Relaxed structures: PdSe2

In PdSe2, one Se atom in 16 was replaced by As or Bi. All runs used one cell of 24 atoms, in which the atoms and the lattice relaxed.

As substituting for Se in PdSe2 (Pbca), 1 in 16, relaxed in r2SCAN+rVV10:
{"group": "R3", "cell": {"a": 8.757, "c": 21.486}, "sites": [["As", "3a", 0, 0, 0.3076], ["Pd", "3a", 0, 0, 0.0007], ["Pd", "3a", 0, 0, 0.4999], ["Pd", "9b", 0.007, 0.5045, 0.999], ["Pd", "9b", 0.1663, 0.3336, 0.8335], ["Se", "3a", 0, 0, 0.1945], ["Se", "3a", 0, 0, 0.6946], ["Se", "3a", 0, 0, 0.8056], ["Se", "9b", 0.017, 0.2593, 0.565], ["Se", "9b", 0.018, 0.2609, 0.0644], ["Se", "9b", 0.0916, 0.683, 0.602], ["Se", "9b", 0.0922, 0.6848, 0.1019]]}

As substituting for Se in PdSe2 (Pbca), 1 in 16, relaxed in rVV10:
{"group": "R3", "cell": {"a": 8.941, "c": 21.933}, "sites": [["As", "3a", 0, 0, 0.8076], ["Pd", "3a", 0, 0, 0], ["Pd", "3a", 0, 0, 0.5007], ["Pd", "9b", 0.0002, 0.4994, 0.0002], ["Pd", "9b", 0.0066, 0.5044, 0.4991], ["Se", "3a", 0, 0, 0.1941], ["Se", "3a", 0, 0, 0.3059], ["Se", "3a", 0, 0, 0.694], ["Se", "9b", 0.0155, 0.2586, 0.0649], ["Se", "9b", 0.0168, 0.2604, 0.5642], ["Se", "9b", 0.0911, 0.6817, 0.1022], ["Se", "9b", 0.0918, 0.6837, 0.602]]}

Bi substituting for Se in PdSe2 (Pbca), 1 in 16, relaxed in r2SCAN+rVV10:
{"group": "R3", "cell": {"a": 8.847, "c": 21.499}, "sites": [["Bi", "3a", 0, 0, 0.6914], ["Pd", "3a", 0, 0, 0.5003], ["Pd", "3a", 0, 0, 0], ["Pd", "9b", 0.0126, 0.5087, 0.9991], ["Pd", "9b", 0.1671, 0.3358, 0.8335], ["Se", "3a", 0, 0, 0.1901], ["Se", "3a", 0, 0, 0.3009], ["Se", "3a", 0, 0, 0.8167], ["Se", "9b", 0.0193, 0.7594, 0.5649], ["Se", "9b", 0.0201, 0.759, 0.0645], ["Se", "9b", 0.0899, 0.4052, 0.6031], ["Se", "9b", 0.0908, 0.4085, 0.1017]]}

Bi substituting for Se in PdSe2 (Pbca), 1 in 16, relaxed in rVV10:
{"group": "R3", "cell": {"a": 9.041, "c": 21.914}, "sites": [["Bi", "3a", 0, 0, 0.1915], ["Pd", "3a", 0, 0, 0.0004], ["Pd", "3a", 0, 0, 0.5], ["Pd", "9b", 0.0128, 0.5083, 0.4991], ["Pd", "9b", 0.1672, 0.3358, 0.3335], ["Se", "3a", 0, 0, 0.3169], ["Se", "3a", 0, 0, 0.6899], ["Se", "3a", 0, 0, 0.8015], ["Se", "9b", 0.0179, 0.7586, 0.0646], ["Se", "9b", 0.0188, 0.7585, 0.5643], ["Se", "9b", 0.0894, 0.4062, 0.1032], ["Se", "9b", 0.0903, 0.4093, 0.602]]}
